Crystal record: CoFe7N2 (P4/mmm)

CoFe7N2 was derived from MnFe7N2 (P4/mmm; itself made from Fe4N by substitution) by replacing Mn by Co.

Method
PBE: plane-wave DFT (our DFT code), gave the structure
SevenNet-l3i5: machine-learned potential, relaxed for itself
r2SCAN: meta-GGA DFT (our DFT code), at the PBE geometry
vdW-DF-cx: plane-wave DFT (VASP), at the PBE geometry

Computing times, on virtual CPUs of a shared Intel Xeon (Granite Rapids) server
Method | k-points | One run
PBE (our DFT code) | 8×8×4 | 86 s on 4 CPUs
vdW-DF-cx (VASP) | 8×8×4 | not given
r2SCAN (our DFT code) | 8×8×4 | 3.3 min on 2 CPUs
SevenNet-l3i5 | n/a | under 1 s on 1 CPU
One run is the wall time to compute the 10-atom cell from scratch, at fixed geometry with those k-points, plus any analysis of its bands, orbitals and charges, which differs between methods.

The density of states is a broadened average over interpolated bands, and can be 20% or more from the value at the Fermi level itself. The spins were started parallel, and another order may lie lower.

Properties
Property | Method and value
Formation energy (eV/atom) | PBE gives −0.026, SevenNet-l3i5 gives −0.046
Spin moment per atom (μB) | PBE gives 1.88, r2SCAN gives 2.07, vdW-DF-cx gives 1.85
Volume per atom (Å³) | PBE gives 10.77, SevenNet-l3i5 gives 10.16
Density of states at E_F (states/eV per atom) | PBE gives 1.03, r2SCAN gives 0.68, vdW-DF-cx gives 1.12

It has no band gap in PBE, and the states at the Fermi level are mainly Fe d.

Stability
At 0 K, SevenNet-l3i5 finds it unstable, with imaginary vibration at the zone centre (down to 36i cm⁻¹).

Structure
The crystal is tetragonal (P4/mmm). Its primitive cell in JSON:
{"lattice_angstrom": [[3.7753, 0.0, 0.0], [0.0, 3.7753, 0.0], [0.0, 0.0, 7.5589]], "species": ["N", "N", "Co", "Fe", "Fe", "Fe", "Fe", "Fe", "Fe", "Fe"], "fractional": [[0.5, 0.5, 0.2497], [0.5, 0.5, 0.7503], [0.0, 0.0, 0.0], [0.5, 0.5, 0.0], [0.5, 0.0, 0.2451], [0.0, 0.5, 0.2451], [0.5, 0.5, 0.5], [0.5, 0.0, 0.7549], [0.0, 0.5, 0.7549], [0.0, 0.0, 0.5]]}